Magnetic moments of LiV2O2F3 (Cc)

The starting structure is Materials Project mp-753928.

Method
VASP relaxed the atoms and the lattice in PBE+U, with PBE PAW potentials (Li_sv, O, F, V_pv), a 520 eV cutoff, Gaussian smearing of 0.05 eV, U = 3.25 eV on V d and 5×5×4 k-points along the computed cell's own vectors. r2SCAN was run once at that geometry, with no U, from the same starting spins. The spins are collinear and spin–orbit coupling is left out, so no moment has an orbital part. An atom's moment is the part within a sphere round it, so the atoms' moments needn't add up to the cell's. In a test, such moments on V to Ni lay typically 0.2 to 0.4 μB from measured ordered moments. In a test, a search of spin orders like the one below ended with antiparallel spins for three in four known antiferromagnets, and with parallel ones for seven in eight ferromagnets.

Computing times, on virtual CPUs of a shared Intel Xeon server
Method | k-points | Work | Runs | Total CPU time
PBE+U (VASP) | 5×5×4 | 1 cell of 16 atoms, relaxed | 5 | 3.9 h
r2SCAN (VASP) | 5×5×4 | 1 cell of 16 atoms, fixed geometry | 1 | 92 min
A total includes any relaxation, mostly from another method's geometry, and further runs for band edges, spin states, other properties or references, whose cells and meshes can differ.

The PBE+U formation energy is against the pure elements, each relaxed by the same method but with no U on V. It includes the fitted corrections of Wang et al. (2021) that the Materials Project uses: −0.687 eV for each O, −0.462 eV for each F and −1.700 eV for each V. In a test on known compounds, such values lay typically 0.05 eV per atom from measured enthalpies, and over 0.18 in one case of ten. It doesn't show whether the crystal is stable against other compounds.

Structure
The crystal is monoclinic, Cc (No. 9), with a = 10.667 Å, b = 5.143 Å, c = 7.145 Å, β = 110.8°. These and the sites are of the conventional cell, and the computed one has 16 atoms.

Element | Site | Position | Spin moment in PBE+U (μB) | Spin moment in r2SCAN (μB)
Li | 4a | 0.4755, 0.1185, 0.0184 | 0.00 | 0.00
O | 4a | 0.3059, 0.6739, 0.3630 | −0.03 | −0.05
O | 4a | 0.2120, 0.1646, 0.1389 | −0.06 | −0.12
F | 4a | 0.0039, 0.1497, 0.7392 | 0.01 | 0.02
F | 4a | 0.3769, 0.1758, 0.5348 | 0.00 | 0.01
F | 4a | 0.1245, 0.3295, 0.4557 | 0.00 | 0.01
V | 4a | 0.3045, 0.4905, 0.1215 | 1.93 | 1.90
V | 4a | 0.1961, 0.0057, 0.8730 | 1.95 | 1.97

Results
Property | Method and value
Net spin moment of the 16-atom cell | PBE+U gives 8.00 μB, r2SCAN gives 8.00 μB
Formation energy | PBE+U gives −2.904 eV/atom
Volume | PBE+U gives 11.45 Å³ per atom

In PBE+U the state given has parallel spins, and a gap at the computed k-points. Its spins started with sizes of 3 μB on V. The crystal was first relaxed from a start with parallel spins, and two other patterns of signs were then tried at that geometry. The first state is the one given. The nearest other had antiparallel spins that cancel, and lay 23 meV per atom of V above it. An order that wasn't tried may lie lower. The relaxation kept the symmetry of the atoms and their starting spins. Any distortions of under 0.02 Å were then averaged out.